Relaxed structures: CoSi

In CoSi, a fraction x of the Si atoms was replaced by Ge. Every composition used one cell of 8 atoms with 4 of these sites, and the atoms and the lattice relaxed.

Co2SiGe (P4/mmm), spin-polarized, relaxed in PBEsol (VASP):
{"group": "P4/mmm", "cell": {"a": 3.995, "c": 2.81}, "sites": [["Co", "2f", 0, 0.5, 0], ["Ge", "1d", 0.5, 0.5, 0.5], ["Si", "1b", 0, 0, 0.5]]}
